Relaxed structures: Ga2PAs

A uniaxial stress strained Ga2PAs along [001]. Positive strain is tensile. Indices refer to the conventional cell of the ordered crystal (Cm). On the hexagonal axes of the simpler crystal in which P and As aren't told apart, [001] is of the type <10-11>. The atoms and the rest of the lattice relaxed, so that the only stress is the imposed one.

Ga2PAs (Cm), relaxed in PBEsol (VASP):
{"group": "Cm", "cell": {"a": 14.559, "b": 3.912, "c": 9.339, "beta": 105.89}, "sites": [["As", "2a", 0.0146, 0, 0.6526], ["As", "2a", 0.07, 0, 0.2639], ["As", "2a", 0.4001, 0, 0.9322], ["Ga", "2a", 0.0584, 0.5, 0.1061], ["Ga", "2a", 0.1164, 0.5, 0.7241], ["Ga", "2a", 0.225, 0, 0.4496], ["Ga", "2a", 0.2743, 0, 0.061], ["Ga", "2a", 0.3859, 0.5, 0.7749], ["Ga", "2a", 0.44, 0.5, 0.3841], ["P", "2a", 0.1815, 0.5, 0.986], ["P", "2a", 0.2369, 0.5, 0.5968], ["P", "2a", 0.345, 0, 0.3209]]}

Ga2PAs (Cm), -1.6% uniaxial strain along [001], relaxed in PBEsol (VASP):
{"group": "Cm", "cell": {"a": 14.626, "b": 3.924, "c": 9.19, "beta": 105.63}, "sites": [["As", "2a", 0.0153, 0, 0.654], ["As", "2a", 0.0699, 0, 0.2637], ["As", "2a", 0.4001, 0, 0.9321], ["Ga", "2a", 0.0581, 0.5, 0.1054], ["Ga", "2a", 0.1161, 0.5, 0.7235], ["Ga", "2a", 0.2246, 0, 0.4489], ["Ga", "2a", 0.274, 0, 0.0606], ["Ga", "2a", 0.3855, 0.5, 0.7743], ["Ga", "2a", 0.4397, 0.5, 0.3838], ["P", "2a", 0.1822, 0.5, 0.9872], ["P", "2a", 0.2368, 0.5, 0.5964], ["P", "2a", 0.3457, 0, 0.3222]]}

Ga2PAs (Cm), -0.8% uniaxial strain along [001], relaxed in PBEsol (VASP):
{"group": "Cm", "cell": {"a": 14.592, "b": 3.917, "c": 9.265, "beta": 105.76}, "sites": [["As", "2a", 0.0149, 0, 0.6533], ["As", "2a", 0.0699, 0, 0.2638], ["As", "2a", 0.4, 0, 0.9321], ["Ga", "2a", 0.0582, 0.5, 0.1057], ["Ga", "2a", 0.1163, 0.5, 0.7238], ["Ga", "2a", 0.2248, 0, 0.4492], ["Ga", "2a", 0.2742, 0, 0.0608], ["Ga", "2a", 0.3857, 0.5, 0.7746], ["Ga", "2a", 0.4399, 0.5, 0.384], ["P", "2a", 0.1818, 0.5, 0.9866], ["P", "2a", 0.2369, 0.5, 0.5966], ["P", "2a", 0.3454, 0, 0.3215]]}

Ga2PAs (Cm), +0.8% uniaxial strain along [001], relaxed in PBEsol (VASP):
{"group": "Cm", "cell": {"a": 14.527, "b": 3.906, "c": 9.414, "beta": 106.03}, "sites": [["As", "2a", 0.0143, 0, 0.652], ["As", "2a", 0.0701, 0, 0.264], ["As", "2a", 0.4, 0, 0.9322], ["Ga", "2a", 0.0586, 0.5, 0.1064], ["Ga", "2a", 0.1166, 0.5, 0.7244], ["Ga", "2a", 0.2252, 0, 0.4498], ["Ga", "2a", 0.2744, 0, 0.0611], ["Ga", "2a", 0.3861, 0.5, 0.7752], ["Ga", "2a", 0.4401, 0.5, 0.3843], ["P", "2a", 0.1812, 0.5, 0.9855], ["P", "2a", 0.2369, 0.5, 0.5969], ["P", "2a", 0.3447, 0, 0.3203]]}

Ga2PAs (Cm), +1.6% uniaxial strain along [001], relaxed in PBEsol (VASP):
{"group": "Cm", "cell": {"a": 14.497, "b": 3.901, "c": 9.489, "beta": 106.18}, "sites": [["As", "2a", 0.014, 0, 0.6514], ["As", "2a", 0.0701, 0, 0.264], ["As", "2a", 0.4, 0, 0.9321], ["Ga", "2a", 0.0587, 0.5, 0.1067], ["Ga", "2a", 0.1168, 0.5, 0.7246], ["Ga", "2a", 0.2253, 0, 0.4501], ["Ga", "2a", 0.2746, 0, 0.0613], ["Ga", "2a", 0.3863, 0.5, 0.7754], ["Ga", "2a", 0.4403, 0.5, 0.3845], ["P", "2a", 0.1809, 0.5, 0.985], ["P", "2a", 0.2369, 0.5, 0.597], ["P", "2a", 0.3443, 0, 0.3198]]}

Ga2PAs (Cm), +1.6% uniaxial strain along [001], other dimensions held, relaxed in PBEsol (VASP):
{"group": "Cm", "cell": {"a": 14.576, "b": 3.912, "c": 9.489, "beta": 106.13}, "sites": [["As", "2a", 0.014, 0, 0.6517], ["As", "2a", 0.0701, 0, 0.2641], ["As", "2a", 0.4001, 0, 0.9323], ["Ga", "2a", 0.0586, 0.5, 0.1065], ["Ga", "2a", 0.1167, 0.5, 0.7245], ["Ga", "2a", 0.2253, 0, 0.4499], ["Ga", "2a", 0.2745, 0, 0.0611], ["Ga", "2a", 0.3862, 0.5, 0.7752], ["Ga", "2a", 0.4403, 0.5, 0.3844], ["P", "2a", 0.1809, 0.5, 0.9852], ["P", "2a", 0.2369, 0.5, 0.5972], ["P", "2a", 0.3444, 0, 0.32]]}
